Relaxed structures: Ti4FeAu3

Biaxial strain was applied to Ti4FeAu3 in the (110) plane. Positive strain is tensile. Indices refer to the conventional cell of the ordered crystal (P4/mmm). The atoms and the rest of the lattice relaxed, so that the only stress is the imposed one.

Ti4FeAu3 (P4/mmm), -1.5% biaxial strain in the (110) plane, relaxed in r2SCAN (VASP):
{"group": "Cmmm", "cell": {"a": 4.052, "b": 4.192, "c": 14.682}, "sites": [["Au", "2c", 0, 0.5, 0.5], ["Au", "4l", 0, 0.5, 0.2335], ["Fe", "2b", 0, 0.5, 0], ["Ti", "4k", 0, 0, 0.1003], ["Ti", "4k", 0, 0, 0.3671]]}

Ti4FeAu3 (P4/mmm), -1.5% biaxial strain in the (110) plane, relaxed in PBEsol (VASP):
{"group": "Cmmm", "cell": {"a": 4.008, "b": 4.147, "c": 14.606}, "sites": [["Au", "2c", 0, 0.5, 0.5], ["Au", "4l", 0, 0.5, 0.2339], ["Fe", "2b", 0, 0.5, 0], ["Ti", "4k", 0, 0, 0.1], ["Ti", "4k", 0, 0, 0.3672]]}

Ti4FeAu3 (P4/mmm), -0.75% biaxial strain in the (110) plane, relaxed in r2SCAN (VASP):
{"group": "Cmmm", "cell": {"a": 4.083, "b": 4.152, "c": 14.794}, "sites": [["Au", "2c", 0, 0.5, 0.5], ["Au", "4l", 0, 0.5, 0.2338], ["Fe", "2b", 0, 0.5, 0], ["Ti", "4k", 0, 0, 0.1001], ["Ti", "4k", 0, 0, 0.3671]]}

Ti4FeAu3 (P4/mmm), -0.75% biaxial strain in the (110) plane, relaxed in PBEsol (VASP):
{"group": "Cmmm", "cell": {"a": 4.038, "b": 4.107, "c": 14.718}, "sites": [["Au", "2c", 0, 0.5, 0.5], ["Au", "4l", 0, 0.5, 0.2341], ["Fe", "2b", 0, 0.5, 0], ["Ti", "4k", 0, 0, 0.0998], ["Ti", "4k", 0, 0, 0.3672]]}

Ti4FeAu3 (P4/mmm), +0.75% biaxial strain in the (110) plane, relaxed in r2SCAN (VASP):
{"group": "Cmmm", "cell": {"a": 4.075, "b": 4.144, "c": 15.018}, "sites": [["Au", "2c", 0, 0.5, 0.5], ["Au", "4l", 0, 0.5, 0.2343], ["Fe", "2b", 0, 0.5, 0], ["Ti", "4k", 0, 0, 0.0998], ["Ti", "4k", 0, 0, 0.3672]]}

Ti4FeAu3 (P4/mmm), +0.75% biaxial strain in the (110) plane, relaxed in PBEsol (VASP):
{"group": "Cmmm", "cell": {"a": 4.031, "b": 4.099, "c": 14.94}, "sites": [["Au", "2c", 0, 0.5, 0.5], ["Au", "4l", 0, 0.5, 0.2345], ["Fe", "2b", 0, 0.5, 0], ["Ti", "4k", 0, 0, 0.0995], ["Ti", "4k", 0, 0, 0.3672]]}

Ti4FeAu3 (P4/mmm), +1.5% biaxial strain in the (110) plane, relaxed in r2SCAN (VASP):
{"group": "Cmmm", "cell": {"a": 4.036, "b": 4.175, "c": 15.13}, "sites": [["Au", "2c", 0, 0.5, 0.5], ["Au", "4l", 0, 0.5, 0.2345], ["Fe", "2b", 0, 0.5, 0], ["Ti", "4k", 0, 0, 0.0997], ["Ti", "4k", 0, 0, 0.3673]]}

Ti4FeAu3 (P4/mmm), +1.5% biaxial strain in the (110) plane, relaxed in PBEsol (VASP):
{"group": "Cmmm", "cell": {"a": 3.991, "b": 4.13, "c": 15.051}, "sites": [["Au", "2c", 0, 0.5, 0.5], ["Au", "4l", 0, 0.5, 0.2348], ["Fe", "2b", 0, 0.5, 0], ["Ti", "4k", 0, 0, 0.0994], ["Ti", "4k", 0, 0, 0.3673]]}

Ti4FeAu3 (P4/mmm), +1.5% biaxial strain in the (110) plane, other dimensions held, relaxed in r2SCAN (VASP):
{"group": "Cmmm", "cell": {"a": 4.113, "b": 4.175, "c": 15.13}, "sites": [["Au", "2c", 0, 0.5, 0.5], ["Au", "4l", 0, 0.5, 0.2342], ["Fe", "2b", 0, 0.5, 0], ["Ti", "4k", 0, 0, 0.0996], ["Ti", "4k", 0, 0, 0.3672]]}

Ti4FeAu3 (P4/mmm), +1.5% biaxial strain in the (110) plane, other dimensions held, relaxed in PBEsol (VASP):
{"group": "Cmmm", "cell": {"a": 4.069, "b": 4.13, "c": 15.051}, "sites": [["Au", "2c", 0, 0.5, 0.5], ["Au", "4l", 0, 0.5, 0.2345], ["Fe", "2b", 0, 0.5, 0], ["Ti", "4k", 0, 0, 0.0992], ["Ti", "4k", 0, 0, 0.3672]]}
